Relaxed structures: Ba3Se

In Ba3Se, a fraction x of the Se atoms was replaced by Te. Every composition used one cell of 12 atoms with 3 of these sites, and the atoms and the lattice relaxed.

Ba3Se (R-3m), relaxed in PBEsol (our DFT code):
{"group": "R-3m", "cell": {"a": 4.451, "c": 34.926}, "sites": [["Ba", "3a", 0, 0, 0], ["Ba", "6c", 0, 0, 0.222], ["Se", "3b", 0, 0, 0.5]]}

Ba3Se (started in R-3m), relaxed in vdW-DF3-opt2 (Quantum ESPRESSO):
{"group": "C2/m", "cell": {"a": 7.749, "b": 4.474, "c": 11.946, "beta": 102.46}, "sites": [["Ba", "2a", 0, 0, 0], ["Ba", "4i", 0.2227, 0, 0.6688], ["Se", "2d", 0, 0.5, 0.5]]}

Ba3Se (started in R-3m), relaxed in r2SCAN (our DFT code):
{"group": "C2/m", "cell": {"a": 7.921, "b": 4.572, "c": 12.193, "beta": 102.46}, "sites": [["Ba", "2a", 0, 0, 0], ["Ba", "4i", 0.2212, 0, 0.6642], ["Se", "2d", 0, 0.5, 0.5]]}

Ba3Se (started in R-3m), relaxed in HSE06 (our DFT code):
{"group": "C2/m", "cell": {"a": 7.929, "b": 4.578, "c": 12.158, "beta": 102.54}, "sites": [["Ba", "2a", 0, 0, 0], ["Ba", "4i", 0.2215, 0, 0.6648], ["Se", "2d", 0, 0.5, 0.5]]}

Ba9TeSe2 (C2/m), relaxed in vdW-DF3-opt2 (Quantum ESPRESSO):
{"group": "C2/m", "cell": {"a": 7.841, "b": 13.58, "c": 12.032, "beta": 102.49}, "sites": [["Ba", "2a", 0, 0, 0], ["Ba", "4g", 0, 0.3328, 0], ["Ba", "4i", 0.2086, 0, 0.6721], ["Ba", "8j", 0.2313, 0.3257, 0.6718], ["Se", "4h", 0, 0.1666, 0.5], ["Te", "2d", 0, 0.5, 0.5]]}

Ba9TeSe2 (C2/m), relaxed in r2SCAN (our DFT code):
{"group": "C2/m", "cell": {"a": 8.022, "b": 13.89, "c": 12.296, "beta": 102.5}, "sites": [["Ba", "2a", 0, 0, 0], ["Ba", "4g", 0, 0.3323, 0], ["Ba", "4i", 0.2074, 0, 0.6673], ["Ba", "8j", 0.2295, 0.3259, 0.6669], ["Se", "4h", 0, 0.1666, 0.5], ["Te", "2d", 0, 0.5, 0.5]]}

Ba9TeSe2 (C2/m), relaxed in HSE06 (our DFT code):
{"group": "C2/m", "cell": {"a": 8.029, "b": 13.902, "c": 12.256, "beta": 102.53}, "sites": [["Ba", "2a", 0, 0, 0], ["Ba", "4g", 0, 0.3323, 0], ["Ba", "4i", 0.2078, 0, 0.6679], ["Ba", "8j", 0.2294, 0.3261, 0.6675], ["Se", "4h", 0, 0.1666, 0.5], ["Te", "2d", 0, 0.5, 0.5]]}

Ba3Te (C2/m), relaxed in PBEsol (our DFT code):
{"group": "C2/m", "cell": {"a": 7.946, "b": 4.59, "c": 12.243, "beta": 102.52}, "sites": [["Ba", "2a", 0, 0, 0], ["Ba", "4i", 0.2257, 0, 0.6771], ["Te", "2d", 0, 0.5, 0.5]]}

Ba3Te (C2/m), relaxed in r2SCAN (our DFT code):
{"group": "C2/m", "cell": {"a": 8.193, "b": 4.73, "c": 12.54, "beta": 102.51}, "sites": [["Ba", "2a", 0, 0, 0], ["Ba", "4i", 0.2245, 0, 0.6744], ["Te", "2d", 0, 0.5, 0.5]]}

Ba3Te (C2/m), relaxed in HSE06 (our DFT code):
{"group": "C2/m", "cell": {"a": 8.191, "b": 4.729, "c": 12.497, "beta": 102.53}, "sites": [["Ba", "2a", 0, 0, 0], ["Ba", "4i", 0.2245, 0, 0.6748], ["Te", "2d", 0, 0.5, 0.5]]}
